CdGa2Sb2 (Cmmm)

This crystal was modelled from CdAl2Bi2 (Cmmm; itself made from InSn4 by substitution) by replacing Al by Ga, then replacing Bi by Sb.

Structure relaxed by r2SCAN+D3(BJ) in a DFT program. Relaxed separately: PBE+D3(BJ).

Computing times, on virtual CPUs of a shared Intel Xeon (Granite Rapids) server
Method | k-points | One run
r2SCAN+D3(BJ) | 13×11×11 | 2.1 min on 4 CPUs
PBE+D3(BJ) | 13×11×11 | 2.8 min on 1 CPU
r2SCAN+rVV10 | 13×11×11 | 3.1 min on 1 CPU
One run is the wall time to compute the 5-atom cell from scratch, at fixed geometry with those k-points, plus any analysis of its bands, orbitals and charges, which differs between methods.

A machine-learned potential finds that this structure, once disturbed, distorts and gains at least 74 meV per atom. The density of states is a broadened average over interpolated bands, and can be 20% or more from the value at the Fermi level itself.

Method | Formation energy (eV/atom) | Volume per atom (Å³) | Density of states at E_F (states/eV per atom)
r2SCAN+D3(BJ) | 0.198 | 23.85 | 0.45
PBE+D3(BJ) | 0.134 | 23.83 | 0.50

It has no band gap in r2SCAN+D3(BJ), and the states at the Fermi level are mainly Sb p and Ga p.

In r2SCAN+D3(BJ) it is unstable against its elements.

The crystal is orthorhombic (Cmmm). Its primitive cell in extended XYZ format, in Å:
5
Lattice="0 0 -2.9631 -3.2668 0 0 -1.6334 12.3207 0" pbc="T T T"
Ga -1.633 2.287 0
Ga -3.267 10.034 0
Cd 0 0 0
Sb -3.267 4.654 0
Sb -1.633 7.666 0